Relaxed structures: EuPtGe

Films of EuPtGe with (001) faces were cut to different thicknesses. Each has the bulk's composition, and bare surfaces. The in-plane lattice was held at the bulk's, and all atoms relaxed.

EuPtGe (P213), spin-polarized, relaxed in PBEsol:
{"group": "P2_13", "cell": {"a": 6.466}, "sites": [["Eu", "4a", 0.1295, 0.1295, 0.1295], ["Ge", "4a", 0.0738, 0.5738, 0.9262], ["Pt", "4a", 0.1772, 0.3228, 0.6772]]}

EuPtGe (P213), spin-polarized, relaxed in r2SCAN:
{"group": "P2_13", "cell": {"a": 6.533}, "sites": [["Eu", "4a", 0.1248, 0.1248, 0.1248], ["Ge", "4a", 0.0776, 0.5776, 0.9224], ["Pt", "4a", 0.1726, 0.3273, 0.6726]]}

The (001) surface of EuPtGe (P213), 6.5 Å film, spin-polarized, relaxed in PBEsol (doubtful: the cells may differ in a second way, such as a distortion that only some of them made, so their differences needn't come from the stated change):
12
Lattice="6.4662 0 0 0 6.4662 0 0 0 18.5115" pbc="T T F"
Ge 0.976 6.231 6.258
Eu 4.046 0.654 7.008
Pt 5.791 4.935 7.479
Pt 0.751 1.123 8.204
Eu 2.252 3.891 8.287
Ge 5.583 2.865 8.678
Ge 2.35 0.368 9.834
Eu 5.485 5.808 10.225
Pt 3.984 2.11 10.307
Pt 2.558 4.764 11.033
Eu 0.813 2.579 11.504
Ge 4.209 3.468 12.254

The (001) surface of EuPtGe (P213), 6.5 Å film, spin-polarized, relaxed in r2SCAN:
12
Lattice="6.5334 0 0 0 6.5334 0 0 0 18.5115" pbc="T T F"
Ge 0.607 6.128 6.477
Eu 4.029 0.821 6.919
Pt 5.416 4.68 7.236
Pt 1.116 1.163 8.187
Eu 2.499 4.083 8.473
Ge 5.932 2.782 8.598
Ge 2.665 0.485 9.914
Eu 5.766 5.717 10.038
Pt 4.383 2.104 10.324
Pt 2.15 5.12 11.276
Eu 0.763 2.446 11.592
Ge 3.874 3.672 12.035

The (001) surface of EuPtGe (P213), 9.7 Å film, spin-polarized, relaxed in PBEsol (doubtful: the cells may differ in a second way, such as a distortion that only some of them made, so their differences needn't come from the stated change):
18
Lattice="6.4662 0 0 0 6.4662 0 0 0 21.7442" pbc="T T F"
Ge 1.275 6.084 6.275
Eu 4.32 0.622 7.002
Pt 6.035 4.847 7.431
Pt 1.12 1.117 8.118
Eu 2.532 3.895 8.475
Ge 5.914 2.782 8.629
Ge 2.714 0.347 9.718
Eu 5.692 5.628 10.193
Pt 4.324 2.048 10.279
Pt 2.142 5.281 11.465
Eu 0.774 2.395 11.551
Ge 3.752 3.58 12.026
Ge 0.552 6.015 13.115
Eu 3.934 0.661 13.27
Pt 5.346 4.35 13.626
Pt 0.431 1.613 14.313
Eu 2.146 3.855 14.742
Ge 5.191 2.851 15.469

The (001) surface of EuPtGe (P213), 9.7 Å film, spin-polarized, relaxed in r2SCAN:
18
Lattice="6.5334 0 0 0 6.5334 0 0 0 21.7442" pbc="T T F"
Ge 0.707 6.069 6.445
Eu 4.175 0.801 6.919
Pt 5.521 4.647 7.274
Pt 1.214 1.138 8.117
Eu 2.571 4.063 8.453
Ge 6.056 2.746 8.647
Ge 2.758 0.416 9.79
Eu 5.75 5.677 10.077
Pt 4.404 2.098 10.277
Pt 2.129 5.364 11.468
Eu 0.783 2.41 11.667
Ge 3.775 3.683 11.954
Ge 0.477 6.013 13.097
Eu 3.963 0.796 13.291
Pt 5.319 4.405 13.627
Pt 1.012 1.38 14.47
Eu 2.358 4.068 14.826
Ge 5.827 2.803 15.299

The (001) surface of EuPtGe (P213), 12.9 Å film, spin-polarized, relaxed in PBEsol:
24
Lattice="6.4662 0 0 0 6.4662 0 0 0 24.977" pbc="T T F"
Ge 0.548 5.973 6.482
Eu 4.109 0.905 7.015
Pt 5.271 4.604 7.353
Pt 1.189 1.122 8.092
Eu 2.475 4.072 8.492
Ge 6.028 2.759 8.7
Ge 2.718 0.469 9.795
Eu 5.611 5.612 10.109
Pt 4.386 2.096 10.33
Pt 2.046 5.329 11.41
Eu 0.755 2.401 11.681
Ge 3.662 3.673 11.967
Ge 0.429 6.026 13.01
Eu 3.988 0.832 13.296
Pt 5.279 4.37 13.567
Pt 1.152 1.137 14.647
Eu 2.378 4.087 14.867
Ge 5.951 2.764 15.182
Ge 2.795 0.474 16.277
Eu 5.708 5.628 16.485
Pt 4.422 2.111 16.885
Pt 2.038 5.095 17.624
Eu 0.876 2.328 17.962
Ge 3.781 3.726 18.495

The (001) surface of EuPtGe (P213), 12.9 Å film, spin-polarized, relaxed in r2SCAN:
24
Lattice="6.5334 0 0 0 6.5334 0 0 0 24.977" pbc="T T F"
Ge 0.61 6.073 6.423
Eu 4.134 0.85 6.893
Pt 5.442 4.641 7.275
Pt 1.162 1.152 8.074
Eu 2.507 4.089 8.424
Ge 6.02 2.756 8.658
Ge 2.712 0.484 9.763
Eu 5.685 5.707 10.057
Pt 4.368 2.135 10.302
Pt 2.09 5.401 11.404
Eu 0.745 2.45 11.682
Ge 3.726 3.745 11.955
Ge 0.459 6.055 13.022
Eu 4.012 0.817 13.295
Pt 5.357 4.399 13.573
Pt 1.101 1.132 14.675
Eu 2.418 4.093 14.92
Ge 5.978 2.783 15.214
Ge 2.753 0.511 16.319
Eu 5.773 5.711 16.552
Pt 4.428 2.115 16.903
Pt 2.175 5.159 17.702
Eu 0.868 2.417 18.084
Ge 3.877 3.727 18.554
